Relaxed structures: SiF4

Biaxial strain was applied to SiF4 in the (001) plane. Positive strain is tensile. The atoms and the rest of the lattice relaxed, so that the only stress is the imposed one.

SiF4 (C2/c), relaxed in HSE06+D3 (VASP):
{"group": "C2/c", "cell": {"a": 8.995, "b": 4.428, "c": 8.499, "beta": 116.96}, "sites": [["F", "8f", 0.1106, 0.0313, 0.4106], ["F", "8f", 0.1135, 0.4414, 0.1995], ["Si", "4e", 0, 0.2364, 0.25]]}

SiF4 (C2/c), relaxed in vdW-DF-C09 (SIESTA):
{"group": "C2/c", "cell": {"a": 8.572, "b": 3.971, "c": 7.704, "beta": 116.67}, "sites": [["F", "8f", 0.1206, 0.4772, 0.191], ["F", "8f", 0.1207, 0.0095, 0.4291], ["Si", "4e", 0, 0.2439, 0.25]]}

SiF4 (C2/c), -1% biaxial strain in the (001) plane, relaxed in HSE06+D3 (VASP):
{"group": "C2/c", "cell": {"a": 8.912, "b": 4.38, "c": 8.556, "beta": 117.07}, "sites": [["F", "8f", 0.111, 0.0273, 0.4102], ["F", "8f", 0.1151, 0.4416, 0.2008], ["Si", "4e", 0, 0.2344, 0.25]]}

SiF4 (C2/c), -1% biaxial strain in the (001) plane, relaxed in rVV10 (our DFT code):
{"group": "C2/c", "cell": {"a": 8.755, "b": 4.241, "c": 8.292, "beta": 117.06}, "sites": [["F", "8f", 0.1149, 0.0201, 0.4167], ["F", "8f", 0.1176, 0.4528, 0.1976], ["Si", "4e", 0, 0.2364, 0.25]]}

SiF4 (C2/c), -1% biaxial strain in the (001) plane, relaxed in r2SCAN+D3(BJ) (our DFT code):
{"group": "C2/c", "cell": {"a": 8.709, "b": 4.194, "c": 8.218, "beta": 116.99}, "sites": [["F", "8f", 0.1139, 0.0224, 0.416], ["F", "8f", 0.1169, 0.4542, 0.1979], ["Si", "4e", 0, 0.2382, 0.25]]}

SiF4 (C2/c), -1% biaxial strain in the (001) plane, relaxed in vdW-DF-C09 (SIESTA):
{"group": "C2/c", "cell": {"a": 8.483, "b": 3.93, "c": 7.783, "beta": 116.88}, "sites": [["F", "8f", 0.1212, 0.0076, 0.4287], ["F", "8f", 0.1217, 0.4789, 0.1916], ["Si", "4e", 0, 0.2434, 0.25]]}

SiF4 (C2/c), +1% biaxial strain in the (001) plane, relaxed in HSE06+D3 (VASP):
{"group": "C2/c", "cell": {"a": 9.094, "b": 4.469, "c": 8.439, "beta": 117.01}, "sites": [["F", "8f", 0.1104, 0.0337, 0.4114], ["F", "8f", 0.1117, 0.4401, 0.1984], ["Si", "4e", 0, 0.2371, 0.25]]}

SiF4 (C2/c), +1% biaxial strain in the (001) plane, relaxed in rVV10 (our DFT code):
{"group": "C2/c", "cell": {"a": 8.934, "b": 4.327, "c": 8.187, "beta": 117.07}, "sites": [["F", "8f", 0.1141, 0.0261, 0.418], ["F", "8f", 0.1147, 0.4507, 0.196], ["Si", "4e", 0, 0.2387, 0.25]]}

SiF4 (C2/c), +1% biaxial strain in the (001) plane, relaxed in r2SCAN+D3(BJ) (our DFT code):
{"group": "C2/c", "cell": {"a": 8.887, "b": 4.279, "c": 8.121, "beta": 116.97}, "sites": [["F", "8f", 0.1129, 0.0288, 0.4171], ["F", "8f", 0.114, 0.4526, 0.1963], ["Si", "4e", 0, 0.2409, 0.25]]}

SiF4 (C2/c), +1% biaxial strain in the (001) plane, relaxed in vdW-DF-C09 (SIESTA):
{"group": "C2/c", "cell": {"a": 8.659, "b": 4.009, "c": 7.654, "beta": 116.67}, "sites": [["F", "8f", 0.1195, 0.0239, 0.1906], ["F", "8f", 0.1204, 0.4878, 0.4295], ["Si", "4e", 0, 0.2549, 0.25]]}

SiF4 (C2/c), +2% biaxial strain in the (001) plane, relaxed in HSE06+D3 (VASP):
{"group": "C2/c", "cell": {"a": 9.184, "b": 4.513, "c": 8.389, "beta": 117.04}, "sites": [["F", "8f", 0.1099, 0.0364, 0.4121], ["F", "8f", 0.1104, 0.439, 0.1977], ["Si", "4e", 0, 0.238, 0.25]]}

SiF4 (C2/c), +2% biaxial strain in the (001) plane, relaxed in rVV10 (our DFT code):
{"group": "C2/c", "cell": {"a": 9.023, "b": 4.37, "c": 8.138, "beta": 117.0}, "sites": [["F", "8f", 0.1133, 0.0496, 0.1952], ["F", "8f", 0.1134, 0.4702, 0.4185], ["Si", "4e", 0, 0.2595, 0.25]]}

SiF4 (C2/c), +2% biaxial strain in the (001) plane, relaxed in r2SCAN+D3(BJ) (our DFT code):
{"group": "C2/c", "cell": {"a": 8.976, "b": 4.321, "c": 8.078, "beta": 116.95}, "sites": [["F", "8f", 0.1123, 0.468, 0.4177], ["F", "8f", 0.1127, 0.0481, 0.1957], ["Si", "4e", 0, 0.2577, 0.25]]}

SiF4 (C2/c), +2% biaxial strain in the (001) plane, relaxed in vdW-DF-C09 (SIESTA):
{"group": "C2/c", "cell": {"a": 8.746, "b": 4.049, "c": 7.606, "beta": 116.62}, "sites": [["F", "8f", 0.1185, 0.4746, 0.1905], ["F", "8f", 0.1199, 0.0145, 0.43], ["Si", "4e", 0, 0.2456, 0.25]]}

SiF4 (C2/c), +2% biaxial strain in the (001) plane, other dimensions held, relaxed in HSE06+D3 (VASP):
{"group": "C2/c", "cell": {"a": 9.184, "b": 4.513, "c": 8.518, "beta": 117.39}, "sites": [["F", "8f", 0.1099, 0.036, 0.4107], ["F", "8f", 0.1108, 0.4385, 0.1994], ["Si", "4e", 0, 0.2375, 0.25]]}

SiF4 (C2/c), +2% biaxial strain in the (001) plane, other dimensions held, relaxed in rVV10 (our DFT code):
{"group": "C2/c", "cell": {"a": 9.023, "b": 4.37, "c": 8.27, "beta": 117.48}, "sites": [["F", "8f", 0.1136, 0.0516, 0.1968], ["F", "8f", 0.1137, 0.4721, 0.4171], ["Si", "4e", 0, 0.2614, 0.25]]}

SiF4 (C2/c), +2% biaxial strain in the (001) plane, other dimensions held, relaxed in r2SCAN+D3(BJ) (our DFT code):
{"group": "C2/c", "cell": {"a": 8.975, "b": 4.321, "c": 8.205, "beta": 117.46}, "sites": [["F", "8f", 0.1126, 0.4694, 0.4165], ["F", "8f", 0.113, 0.0498, 0.1974], ["Si", "4e", 0, 0.2593, 0.25]]}

SiF4 (C2/c), +2% biaxial strain in the (001) plane, other dimensions held, relaxed in vdW-DF-C09 (SIESTA):
{"group": "C2/c", "cell": {"a": 8.744, "b": 4.049, "c": 7.745, "beta": 117.16}, "sites": [["F", "8f", 0.1186, 0.0267, 0.1919], ["F", "8f", 0.1198, 0.4863, 0.4288], ["Si", "4e", 0, 0.2554, 0.25]]}
